Relaxed structures: LiRhS2

In LiRhS2, every Rh atom was replaced by Al or Ir. Each began in the structure of LiRhS2, and the atoms and the lattice relaxed within its symmetry.

LiRhS2 (R-3m), relaxed in HSE06 (VASP):
{"group": "R-3m", "cell": {"a": 3.532, "c": 17.436}, "sites": [["Li", "3a", 0, 0, 0], ["Rh", "3b", 0, 0, 0.5], ["S", "6c", 0, 0, 0.2369]]}

LiRhS2 (R-3m), relaxed in PBEsol (GPAW):
{"group": "R-3m", "cell": {"a": 3.56, "c": 17.059}, "sites": [["Li", "3a", 0, 0, 0], ["Rh", "3b", 0, 0, 0.5], ["S", "6c", 0, 0, 0.2369]]}

LiAlS2 (R-3m), relaxed in HSE06 (VASP):
{"group": "R-3m", "cell": {"a": 3.476, "c": 18.031}, "sites": [["Al", "3b", 0, 0, 0.5], ["Li", "3a", 0, 0, 0], ["S", "6c", 0, 0, 0.241]]}

LiAlS2 (R-3m), relaxed in PBEsol (GPAW):
{"group": "R-3m", "cell": {"a": 3.476, "c": 18.011}, "sites": [["Al", "3b", 0, 0, 0.5], ["Li", "3a", 0, 0, 0], ["S", "6c", 0, 0, 0.2416]]}

LiAlS2 (R-3m), relaxed in r2SCAN (VASP):
{"group": "R-3m", "cell": {"a": 3.485, "c": 18.022}, "sites": [["Al", "3b", 0, 0, 0.5], ["Li", "3a", 0, 0, 0], ["S", "6c", 0, 0, 0.2412]]}

LiIrS2 (R-3m), relaxed in PBEsol (GPAW) (doubtful: two programs disagree under PBEsol):
{"group": "R-3m", "cell": {"a": 3.6, "c": 16.852}, "sites": [["Ir", "3b", 0, 0, 0.5], ["Li", "3a", 0, 0, 0], ["S", "6c", 0, 0, 0.2354]]}

LiAlS2 (R-3m), held on the lattice of LiRhS2, relaxed in HSE06 (VASP):
{"group": "R-3m", "cell": {"a": 3.532, "c": 17.435}, "sites": [["Al", "3b", 0, 0, 0.5], ["Li", "3a", 0, 0, 0], ["S", "6c", 0, 0, 0.2421]]}

LiAlS2 (R-3m), held on the lattice of LiRhS2, relaxed in PBEsol (GPAW):
{"group": "R-3m", "cell": {"a": 3.56, "c": 17.059}, "sites": [["Al", "3b", 0, 0, 0.5], ["Li", "3a", 0, 0, 0], ["S", "6c", 0, 0, 0.2434]]}

LiAlS2 (R-3m), held on the lattice of LiRhS2, relaxed in r2SCAN (VASP):
{"group": "R-3m", "cell": {"a": 3.555, "c": 17.313}, "sites": [["Al", "3b", 0, 0, 0.5], ["Li", "3a", 0, 0, 0], ["S", "6c", 0, 0, 0.2425]]}
